Relaxed structures: TaTiSi2

Films of TaTiSi2 were cut with (010) or (100) faces. Each has the bulk's composition, and bare surfaces. Indices refer to the conventional cell of the ordered crystal (Cmmm). The in-plane lattice was held at the bulk's, and all atoms relaxed.

The (010) surface of TaTiSi2 (Cmmm), 11.1 Å film, relaxed in LDA (GPAW):
20
Lattice="3.5132 0 0 0 7.4515 0 0 0 21.9046" pbc="T T F"
Ti 1.757 0 6.537
Ta 1.757 3.726 6.489
Si 0 1.838 6.601
Si 0 5.614 6.601
Ta 0 3.726 8.608
Ti 0 0 8.651
Si 1.757 1.822 8.826
Si 1.757 5.629 8.826
Ti 1.757 0 10.952
Si 0 1.806 10.952
Ta 1.757 3.726 10.952
Si 0 5.646 10.952
Si 1.757 1.822 13.079
Si 1.757 5.629 13.079
Ti 0 0 13.254
Ta 0 3.726 13.297
Si 0 1.838 15.304
Si 0 5.614 15.304
Ti 1.757 0 15.368
Ta 1.757 3.726 15.416

The (100) surface of TaTiSi2 (Cmmm), 10.5 Å film, relaxed in LDA (GPAW):
24
Lattice="7.4515 0 0 0 4.4532 0 0 0 21.7766" pbc="T T F"
Si 1.883 0.226 6.445
Si 5.569 0.226 6.445
Ti 0 2.453 6.473
Ta 3.726 2.453 6.58
Si 1.802 2.453 8.203
Si 5.65 2.453 8.203
Ti 0 0.226 8.261
Ta 3.726 0.226 8.314
Si 1.8 0.226 10.027
Si 5.651 0.226 10.027
Ti 0 2.453 9.976
Ta 3.726 2.453 10.011
Si 1.8 2.453 11.75
Si 5.651 2.453 11.75
Ti 0 0.226 11.8
Ta 3.726 0.226 11.765
Ti 0 2.453 13.515
Ta 3.726 2.453 13.463
Si 1.802 0.226 13.574
Si 5.65 0.226 13.574
Ta 3.726 0.226 15.197
Ti 0 0.226 15.303
Si 1.883 2.453 15.331
Si 5.569 2.453 15.331
